Relaxed structures: ZrNbN2

The amount of Hf in ZrNbN2 was varied, by putting it in place of one Zr atom in cells of 32 and 16 atoms. In each cell the atoms and the lattice relaxed.

ZrNbN2 (P63mc), relaxed in PBEsol (our DFT code):
{"group": "P6_3mc", "cell": {"a": 3.134, "c": 10.639}, "sites": [["N", "2a", 0, 0, 0.0036], ["N", "2b", "1/3", "2/3", 0.7462], ["Nb", "2b", "1/3", "2/3", 0.116], ["Zr", "2b", "1/3", "2/3", 0.3841]]}

ZrNbN2 (P63mc), relaxed in BEEF-vdW (VASP):
{"group": "P6_3mc", "cell": {"a": 3.172, "c": 10.742}, "sites": [["N", "2a", 0, 0, 0.0029], ["N", "2b", "1/3", "2/3", 0.747], ["Nb", "2b", "1/3", "2/3", 0.1159], ["Zr", "2b", "1/3", "2/3", 0.3842]]}

ZrNbN2 (P63mc), relaxed in r2SCAN+SOC (our DFT code):
{"group": "P6_3mc", "cell": {"a": 3.164, "c": 10.668}, "sites": [["N", "2a", 0, 0, 0.0028], ["N", "2b", "1/3", "2/3", 0.7471], ["Nb", "2b", "1/3", "2/3", 0.1161], ["Zr", "2b", "1/3", "2/3", 0.384]]}

ZrNbN2 (P63mc), relaxed in HSE06 (our DFT code):
{"group": "P6_3mc", "cell": {"a": 3.144, "c": 10.616}, "sites": [["N", "2a", 0, 0, 0.0025], ["N", "2b", "1/3", "2/3", 0.7471], ["Nb", "2b", "1/3", "2/3", 0.1156], ["Zr", "2b", "1/3", "2/3", 0.3848]]}

Hf substituting for Zr in ZrNbN2 (P63mc), 12.5% Hf, relaxed in r2SCAN (our DFT code):
{"group": "P3m1", "cell": {"a": 6.327, "c": 10.674}, "sites": [["Hf", "1a", 0, 0, 0.8842], ["N", "1a", 0, 0, 0.2468], ["N", "1b", "1/3", "2/3", 0.7507], ["N", "1c", "2/3", "1/3", 0.5077], ["N", "1c", "2/3", "1/3", 0.9924], ["N", "3d", 0.1609, 0.3218, 0.0037], ["N", "3d", 0.1653, 0.3305, 0.5004], ["N", "3d", 0.3267, 0.1633, 0.7486], ["N", "3d", 0.5019, 0.0038, 0.2486], ["Nb", "1a", 0, 0, 0.6178], ["Nb", "1b", "1/3", "2/3", 0.1107], ["Nb", "3d", 0.016, 0.508, 0.6156], ["Nb", "3d", 0.3553, 0.1777, 0.1178], ["Zr", "1b", "1/3", "2/3", 0.382], ["Zr", "3d", 0.0022, 0.5011, 0.8834], ["Zr", "3d", 0.3311, 0.1655, 0.3844]]}

Hf substituting for Zr in ZrNbN2 (P63mc), 12.5% Hf, relaxed in PBEsol (our DFT code) (doubtful: this method may have relaxed the cell to another structure than the given one):
{"group": "P3m1", "cell": {"a": 6.266, "c": 10.63}, "sites": [["Hf", "1a", 0, 0, 0.8836], ["N", "1a", 0, 0, 0.2458], ["N", "1b", "1/3", "2/3", 0.7471], ["N", "1c", "2/3", "1/3", 0.0024], ["N", "1c", "2/3", "1/3", 0.5054], ["N", "3d", 0.164, 0.3279, 0.0025], ["N", "3d", 0.1665, 0.333, 0.5031], ["N", "3d", 0.3297, 0.1649, 0.7476], ["N", "3d", 0.5002, 0.0003, 0.2463], ["Nb", "1a", 0, 0, 0.6158], ["Nb", "1b", "1/3", "2/3", 0.1141], ["Nb", "3d", 0.0041, 0.502, 0.6159], ["Nb", "3d", 0.3371, 0.1685, 0.1163], ["Zr", "1b", "1/3", "2/3", 0.3837], ["Zr", "3d", 0.0001, 0.5001, 0.8845], ["Zr", "3d", 0.3333, 0.1666, 0.3846]]}

Hf substituting for Zr in ZrNbN2 (P63mc), 12.5% Hf, relaxed in BEEF-vdW (VASP):
{"group": "P3m1", "cell": {"a": 6.344, "c": 10.737}, "sites": [["Hf", "1a", 0, 0, 0.8839], ["N", "1a", 0, 0, 0.2459], ["N", "1b", "1/3", "2/3", 0.7494], ["N", "1c", "2/3", "1/3", 0.5062], ["N", "1c", "2/3", "1/3", 0.9946], ["N", "3d", 0.1614, 0.3228, 0.0036], ["N", "3d", 0.1661, 0.3321, 0.5015], ["N", "3d", 0.3272, 0.1636, 0.7489], ["N", "3d", 0.5014, 0.0027, 0.2477], ["Nb", "1a", 0, 0, 0.617], ["Nb", "1b", "1/3", "2/3", 0.1119], ["Nb", "3d", 0.0085, 0.5042, 0.6152], ["Nb", "3d", 0.3515, 0.1758, 0.1172], ["Zr", "1b", "1/3", "2/3", 0.383], ["Zr", "3d", 0.0018, 0.5009, 0.8838], ["Zr", "3d", 0.3322, 0.1661, 0.3848]]}

Hf substituting for Zr in ZrNbN2 (P63mc), 12.5% Hf, relaxed in r2SCAN+SOC (our DFT code):
{"group": "P3m1", "cell": {"a": 6.327, "c": 10.674}, "sites": [["Hf", "1a", 0, 0, 0.8842], ["N", "1a", 0, 0, 0.2468], ["N", "1b", "1/3", "2/3", 0.7507], ["N", "1c", "2/3", "1/3", 0.5077], ["N", "1c", "2/3", "1/3", 0.9924], ["N", "3d", 0.1608, 0.3216, 0.0036], ["N", "3d", 0.1653, 0.3305, 0.5004], ["N", "3d", 0.3266, 0.1633, 0.7487], ["N", "3d", 0.5019, 0.0038, 0.2486], ["Nb", "1a", 0, 0, 0.6178], ["Nb", "1b", "1/3", "2/3", 0.1107], ["Nb", "3d", 0.0159, 0.508, 0.6156], ["Nb", "3d", 0.3553, 0.1776, 0.1178], ["Zr", "1b", "1/3", "2/3", 0.382], ["Zr", "3d", 0.0022, 0.5011, 0.8834], ["Zr", "3d", 0.3311, 0.1655, 0.3844]]}

Hf substituting for Zr in ZrNbN2 (P63mc), 12.5% Hf, relaxed in HSE06 (our DFT code):
{"group": "P3m1", "cell": {"a": 6.292, "c": 10.626}, "sites": [["Hf", "1a", 0, 0, 0.8844], ["N", "1a", 0, 0, 0.2476], ["N", "1b", "1/3", "2/3", 0.7508], ["N", "1c", "2/3", "1/3", 0.5078], ["N", "1c", "2/3", "1/3", 0.9914], ["N", "3d", 0.1608, 0.3215, 0.0045], ["N", "3d", 0.1655, 0.3311, 0.4998], ["N", "3d", 0.3273, 0.1636, 0.748], ["N", "3d", 0.5027, 0.0053, 0.2486], ["Nb", "1a", 0, 0, 0.6172], ["Nb", "1b", "1/3", "2/3", 0.1098], ["Nb", "3d", 0.0178, 0.5089, 0.6153], ["Nb", "3d", 0.3583, 0.1791, 0.1178], ["Zr", "1b", "1/3", "2/3", 0.3819], ["Zr", "3d", 0.0027, 0.5013, 0.8839], ["Zr", "3d", 0.3303, 0.1652, 0.3851]]}

Hf substituting for Zr in ZrNbN2 (P63mc), 25% Hf, relaxed in r2SCAN (our DFT code):
16
Lattice="3.1576 0 0 -1.5788 2.7346 0 0 0 21.3331" pbc="T T T"
N 0 0 0.032
Nb 0 1.823 1.245
N 1.579 0.912 2.646
Zr 0 1.823 4.105
N 0 0 5.37
Nb 1.579 0.912 6.577
N 0 1.823 8.029
Hf 1.579 0.912 9.426
N 0 0 10.629
Nb 0 1.823 11.897
N 1.579 0.912 13.295
Zr 0 1.823 14.755
N 0 0 16.022
Nb 1.579 0.912 17.236
N 0 1.823 18.636
Zr 1.579 0.912 20.098

Hf substituting for Zr in ZrNbN2 (P63mc), 25% Hf, relaxed in PBEsol (our DFT code):
16
Lattice="3.128 0 0 -1.564 2.7089 0 0 0 21.2848" pbc="T T T"
N 0 0 0.041
Nb 0 1.806 1.243
N 1.564 0.903 2.631
Zr 0 1.806 4.094
N 0 0 5.368
Nb 1.564 0.903 6.565
N 0 1.806 7.994
Hf 1.564 0.903 9.408
N 0 0 10.627
Nb 0 1.806 11.869
N 1.564 0.903 13.253
Zr 0 1.806 14.722
N 0 0 15.995
Nb 1.564 0.903 17.195
N 0 1.806 18.582
Zr 1.564 0.903 20.05

Hf substituting for Zr in ZrNbN2 (P63mc), 25% Hf, relaxed in BEEF-vdW (VASP):
16
Lattice="3.1659 0 0 -1.5829 2.7417 0 0 0 21.4784" pbc="T T T"
N 0 0 0.034
Nb 0 1.828 1.252
N 1.583 0.914 2.664
Zr 0 1.828 4.135
N 0 0 5.409
Nb 1.583 0.914 6.621
N 0 1.828 8.088
Hf 1.583 0.914 9.491
N 0 0 10.699
Nb 0 1.828 11.975
N 1.583 0.914 13.383
Zr 0 1.828 14.857
N 0 0 16.132
Nb 1.583 0.914 17.35
N 0 1.828 18.761
Zr 1.583 0.914 20.236

Hf substituting for Zr in ZrNbN2 (P63mc), 25% Hf, relaxed in r2SCAN+SOC (our DFT code):
16
Lattice="3.1573 0 0 -1.5787 2.7343 0 0 0 21.3339" pbc="T T T"
N 0 0 0.032
Nb 0 1.823 1.246
N 1.579 0.911 2.647
Zr 0 1.823 4.105
N 0 0 5.37
Nb 1.579 0.911 6.578
N 0 1.823 8.031
Hf 1.579 0.911 9.426
N 0 0 10.627
Nb 0 1.823 11.897
N 1.579 0.911 13.295
Zr 0 1.823 14.755
N 0 0 16.022
Nb 1.579 0.911 17.237
N 0 1.823 18.636
Zr 1.579 0.911 20.098

Hf substituting for Zr in ZrNbN2 (P63mc), 25% Hf, relaxed in HSE06 (our DFT code):
16
Lattice="3.1392 0 0 -1.5696 2.7187 0 0 0 21.2421" pbc="T T T"
N 0 0 0.031
Nb 0 1.812 1.233
N 1.57 0.906 2.631
Zr 0 1.812 4.091
N 0 0 5.338
Nb 1.57 0.906 6.538
N 0 1.812 7.981
Hf 1.57 0.906 9.39
N 0 0 10.593
Nb 0 1.812 11.848
N 1.57 0.906 13.243
Zr 0 1.812 14.706
N 0 0 15.954
Nb 1.57 0.906 17.16
N 0 1.812 18.558
Zr 1.57 0.906 20.022
